Relaxed structures: WS2

One point defect at a time was put into WS2: W vacancy; S interstitial; O interstitial. The perfect cell has 24 atoms. Its lattice was held, and the atoms relaxed.

A neutral O interstitial in WS2 (P63/mmc), 24-atom cell, relaxed in rev-vdW-DF2 (VASP):
{"group": "P3m1", "cell": {"a": 6.34, "c": 12.402}, "sites": [["O", "1c", "2/3", "1/3", 0.9731], ["S", "1b", "1/3", "2/3", 0.134], ["S", "1b", "1/3", "2/3", 0.3882], ["S", "1c", "2/3", "1/3", 0.6149], ["S", "1c", "2/3", "1/3", 0.854], ["S", "3d", 0.1664, 0.3327, 0.8688], ["S", "3d", 0.1685, 0.3369, 0.6122], ["S", "3d", 0.3301, 0.165, 0.1355], ["S", "3d", 0.3341, 0.167, 0.3883], ["W", "1b", "1/3", "2/3", 0.7416], ["W", "1c", "2/3", "1/3", 0.2609], ["W", "3d", 0.1665, 0.3331, 0.262], ["W", "3d", 0.3255, 0.1628, 0.7389]]}
